SrCaAuP (Cm)

SrCaAuP was modelled from Ba2AuP (R3m) by replacing Ba by Sr, then replacing 50% of the Sr by Ca in an ordered pattern.

The geometry is from HSE06 (our DFT code, 420 eV cutoff) under symmetry constraints. Single-point runs followed with G0W0@HSE06 (VASP). Values from r2SCAN (our DFT code) follow a separate relaxation.

Computing times, on virtual CPUs of a shared AMD EPYC server
Method | k-points | One run
HSE06 (our DFT code) | 4×2×4 | 95 s on 1 CPU
r2SCAN (our DFT code) | 6×4×6 | 2 min on 1 CPU
MN15-L (VASP) | 6×4×6 | not given
r2SCAN+rVV10 (our DFT code) | 6×4×6 | 75 s on 1 CPU
DD-PBE0 (our DFT code) | 3×2×3 | 51 s on 1 CPU
G0W0@HSE06 (VASP) | 2×1×2 | not given
evGW0@r2SCAN (VASP) | 2×1×2 | not given
One run is the wall time to compute the 8-atom cell from scratch, at fixed geometry with those k-points, plus any analysis of its bands, orbitals and charges, which differs between methods. One run of DD-PBE0 (our DFT code) leaves out the run for its permittivity. Semilocal runs correct the energies, forces and stresses of HSE06 (our DFT code) for a coarse k-mesh, and a single run's time leaves them out.

The G0W0@HSE06 gap is rough, as its basis and k-mesh aren't fully converged. The formation energy's elemental references include orthorhombic P. The HSE06 k-mesh is coarse, which can put its gap about 0.05 eV off.

Property | Method and value
Band gap (eV) | HSE06 gives 0.96, G0W0@HSE06 gives 1.12, r2SCAN gives 0.51
Formation energy (eV/atom) | HSE06 gives −0.900, r2SCAN gives −0.998
Volume per atom (Å³) | HSE06 gives 30.12, r2SCAN gives 29.51
Bulk modulus (GPa) | HSE06 gives 32, r2SCAN gives 34

The self-consistent evGW0@r2SCAN in the program VASP gives a band gap of 1.06 eV. PBEsol+D3(BJ) in the program GPAW disagrees on the band gap, giving 0.10 eV. PBEsol in our DFT code disagrees on the band gap, giving 0.18 eV.

At 0 K, PBEsol in our DFT code finds no imaginary vibration at the zone centre. Its HSE06 energy of mixing from Sr2AuP and Ca2AuP in the R3m structure is +11 meV/atom.

Monoclinic, Cm (No. 8), with a = 14.954 Å, b = 4.333 Å, c = 7.535 Å, β = 99.3°
P 2a (0.1105, 0, 0.701), 2a (0.6062, 0, 0.199)
Sr 2a (0.9973, 0, 0.995), 2a (0.2148, 0, 0.396)
Ca 2a (0.5139, 0, 0.503), 2a (0.7001, 0, 0.902)
Au 2a (0.8664, 0, 0.302), 2a (0.3454, 0, 0.788)